Relaxed structures: Mo2Te3S

Sheets with different numbers of (100) layers were taken from layered Mo2Te3S, stacked as in the bulk. Indices refer to the conventional cell of the ordered crystal (Cm). On the hexagonal axes of the simpler crystal in which Te and S aren't told apart, (100) is of the type {0001}. Each sheet stands free in vacuum, and its atoms and in-plane lattice relaxed.

A sheet of Mo2Te3S (Cm), 3 layers, relaxed in r2SCAN+rVV10:
18
Lattice="5.9508 0 0 0 3.4423 0 0 0 30.8141" pbc="T T F"
Te 4.906 1.721 6.5
S 1.908 0 6.902
Mo 3.844 0 8.323
Mo 0.981 1.721 8.344
Te 4.891 1.721 10.129
Te 1.919 0 10.233
Te 0.85 1.721 13.568
S 3.835 0 13.938
Mo 1.916 0 15.388
Mo 4.758 1.721 15.386
Te 0.843 1.721 17.173
Te 3.849 0 17.294
Te 1.741 0 20.576
S 4.704 1.721 20.956
Mo 3.778 0 22.404
Mo 0.68 1.721 22.397
Te 1.741 0 24.19
Te 4.701 1.721 24.299

A sheet of Mo2Te3S (Cm), 3 layers, relaxed in rVV10:
18
Lattice="6.0386 0 0 0 3.4959 0 0 0 30.8141" pbc="T T F"
Te 4.983 1.748 6.461
S 1.938 0 6.88
Mo 3.902 0 8.315
Mo 1 1.748 8.338
Te 4.965 1.748 10.153
Te 1.953 0 10.262
Te 0.859 1.748 13.536
S 3.889 0 13.915
Mo 1.946 0 15.385
Mo 4.821 1.748 15.381
Te 0.852 1.748 17.196
Te 3.906 0 17.328
Te 1.766 0 20.548
S 4.772 1.748 20.939
Mo 3.836 0 22.405
Mo 0.686 1.748 22.399
Te 1.766 0 24.221
Te 4.769 1.748 24.337
